Trigonal InB3N3P from first principles

InB3N3P was derived from AlB3N3As (R3m; itself made from BN by substitution) by replacing As by P, then replacing Al by In.

Method
r2SCAN: meta-GGA DFT (our DFT code), gave the structure
G0W0@HSE06: many-body GW (VASP), at the r2SCAN geometry
PBEsol: plane-wave DFT (our DFT code), relaxed for itself

Computing times, on virtual CPUs of a shared AMD EPYC server
Method | k-points | One run
r2SCAN (our DFT code) | 14×14×14 | 2.2 min on 1 CPU
r2SCAN (VASP) | 14×14×14 | not given
PBEsol (our DFT code) | 14×14×14 | 91 s on 1 CPU
LAK (VASP) | 14×14×14 | not given
r2SCAN-L (VASP) | 14×14×14 | not given
HSE06 (our DFT code) | 13×13×13 | 2 min on 16 CPUs
HSE12s (our DFT code) | 13×13×13 | 62 s on 16 CPUs
G0W0@HSE06 (VASP) | 4×4×4 | not given
evGW@r2SCAN (VASP) | 4×4×4 | not given
RPA@r2SCAN (VASP) | n/a | not given
One run is the wall time to compute the 8-atom cell from scratch, at fixed geometry with those k-points, plus any analysis of its bands, orbitals and charges, which differs between methods. The RPA's time for a cell covers about twenty starts of its program, on the primitive cell and several k-meshes, which count as one run.

A machine-learned potential finds that this structure, once disturbed, distorts and gains at least 225 meV per atom. The G0W0@HSE06 gap is rough, as its basis and k-mesh aren't fully converged. The formation energy's elemental references include orthorhombic P.

Properties
Method | Band gap (eV) | Formation energy (eV/atom) | Volume per atom (Å³) | Harmonic-mean electron mass (m_e)
r2SCAN | 0.50 | −0.199 | 9.65 | 0.420
G0W0@HSE06 | 1.42 | n/a | n/a | n/a
PBEsol | 0.26 | −0.215 | 9.52 | n/a

In r2SCAN the gap is direct; the valence edge is mainly P p and B p. evGW@r2SCAN tends to overestimate gaps. The self-consistent evGW@r2SCAN in the program VASP gives a band gap of 1.36 eV. Local-orbital LDA in the program CP2K disagrees on the formation energy, giving −0.410 eV/atom. LDA in the program VASP disagrees on the formation energy, giving −0.388 eV/atom.

Stability
At 0 K, r2SCAN finds no imaginary vibration at the zone centre, though PBEsol finds it unstable against strain. The RPA's numerical error is about 5 meV per atom in a crystal with a clear gap and 15 in one without, or at times three times that, so it doesn't resolve smaller differences. In RPA@r2SCAN (VASP), at the r2SCAN geometry, this crystal's formation energy from the elements is −0.178 eV/atom.

Structure
The crystal is trigonal (R3m). Its primitive cell in POSCAR format:
InB3N3P
1.0
1.4961 2.5913 0
-1.4961 2.5913 0
0 -1.7275 9.956
B N In P
3 3 1 1
Direct
0.9907 0.9907 0.9721
0.2556 0.2556 0.7667
0.5185 0.5185 0.5554
0.3054 0.3054 0.9161
0.5705 0.5705 0.7115
0.0395 0.0395 0.1184
0.7431 0.7431 0.2292
0.8269 0.8269 0.4806